Monoclinic SrMg2Zn2 from first principles

The starting structure is a calculated one from the Alexandria database (agm005828184).

We optimised the atoms and lattice with plane-wave PBEsol in our DFT code, keeping the symmetry. For comparison we relaxed it with the hybrid HSE06 (our DFT code).

Computing times, on virtual CPUs of a shared AMD EPYC server
Method | k-points | One run
PBEsol (our DFT code) | 9×9×7 | 48 s on 1 CPU
r2SCAN (our DFT code) | 9×9×7 | 49 s on 1 CPU
LAK (VASP) | 9×9×7 | not given
HSE06 (our DFT code) | 7×7×6 | 70 s on 4 CPUs
One run is the wall time to compute the 5-atom cell from scratch, at fixed geometry with those k-points, plus any analysis of its bands, orbitals and charges, which differs between methods.

The plasma energy is the unscreened one, from the bands' slopes on the Fermi surface, which was sampled on a fine grid of its own, and not on the k-mesh. It is not the plasmon's energy, which is shifted by transitions between bands. Among metals that have been measured, Drude fits to optical data mostly come within 10% of such values for simple and noble metals. They are up to about 40% lower for transition metals and their compounds, and lower still for strongly correlated ones. The mean over directions is a root mean square. The resistivity is only the part that phonons cause in a perfect, ordered crystal, by the Boltzmann equation with harmonic phonons and no thermal expansion. In tests, half of 74 compounds measured 1.1 to 2 times r2SCAN's value, or 1.2 to 2.1 times PBEsol's, in part from their defects. A quarter measured more, carbides often several times as much, and a few about a third less than was computed. The mean over directions is the inverse of the mean conductivity, and is near a polycrystal's value. HSE06 tends to make a metal's bands too wide and its moments too large, so a GGA is often nearer to measurement.

The crystal is monoclinic (C2/m). Its primitive cell in extended XYZ format, in Å:
5
Lattice="5.6452 -2.121 0.0231 5.6452 2.121 0.0231 -1.3824 0 5.0813" pbc="T T T"
Mg 3.335 0 2.207
Mg 6.573 0 2.92
Zn 1.831 0 4.511
Zn 8.077 0 0.617
Sr 0 0 0

Method | Formation energy (eV/atom) | Volume per atom (Å³) | Resistivity from phonons at 300 K (mean over directions), in μΩ cm | Drude plasma energy (mean over directions), in eV
PBEsol | −0.124 | 24.36 | 17.6 | 5.27
HSE06 | −0.120 | 25.84 | n/a | n/a

It has no band gap in PBEsol. It has none in HSE06 either.

At 0 K, PBEsol finds no imaginary vibration in a supercell of 90 atoms.